Relaxed structures: MgZn2O3

One point defect at a time was put into strained MgZn2O3: Zn vacancy; Mg-on-Zn antisite. The perfect cell has 24 atoms. Its lattice was held, and the atoms relaxed.

MgZn2O3 (P-3m1), under +3% of biaxial strain in the (0001) plane ({111} on the underlying cubic axes), relaxed in PBEsol (Quantum ESPRESSO):
{"group": "P-3m1", "cell": {"a": 3.102, "c": 7.179}, "sites": [["Mg", "1a", 0, 0, 0], ["O", "1b", 0, 0, 0.5], ["O", "2d", "1/3", "2/3", 0.8373], ["Zn", "2d", "1/3", "2/3", 0.3325]]}

A neutral Zn vacancy in MgZn2O3 (P-3m1), under +3% of biaxial strain in the (0001) plane ({111} on the underlying cubic axes), 24-atom cell, spin-polarized, relaxed in PBEsol (Quantum ESPRESSO):
{"group": "P3m1", "cell": {"a": 6.204, "c": 7.179}, "sites": [["Mg", "1b", "1/3", "2/3", 0.0068], ["Mg", "3d", 0.3233, 0.1616, 0.9877], ["O", "1a", 0, 0, 0.1634], ["O", "1b", "1/3", "2/3", 0.497], ["O", "1c", "2/3", "1/3", 0.8353], ["O", "3d", 0.1765, 0.3529, 0.8448], ["O", "3d", 0.3566, 0.1783, 0.4884], ["O", "3d", 0.5025, 0.005, 0.1649], ["Zn", "1c", "2/3", "1/3", 0.3239], ["Zn", "3d", 0.0052, 0.5026, 0.6732], ["Zn", "3d", 0.1617, 0.3233, 0.3431]]}

A neutral Mg-on-Zn antisite in MgZn2O3 (P-3m1), under +3% of biaxial strain in the (0001) plane ({111} on the underlying cubic axes), 24-atom cell, relaxed in PBEsol (Quantum ESPRESSO):
{"group": "P3m1", "cell": {"a": 6.204, "c": 7.179}, "sites": [["Mg", "1a", 0, 0, 0.6651], ["Mg", "1b", "1/3", "2/3", 0.9971], ["Mg", "3d", 0.334, 0.167, 0.0014], ["O", "1a", 0, 0, 0.1631], ["O", "1b", "1/3", "2/3", 0.5005], ["O", "1c", "2/3", "1/3", 0.8374], ["O", "3d", 0.0004, 0.5002, 0.1627], ["O", "3d", 0.1649, 0.3298, 0.8361], ["O", "3d", 0.3312, 0.1656, 0.5005], ["Zn", "1c", "2/3", "1/3", 0.3364], ["Zn", "3d", 0, 0.5, 0.668], ["Zn", "3d", 0.1673, 0.3346, 0.3315]]}
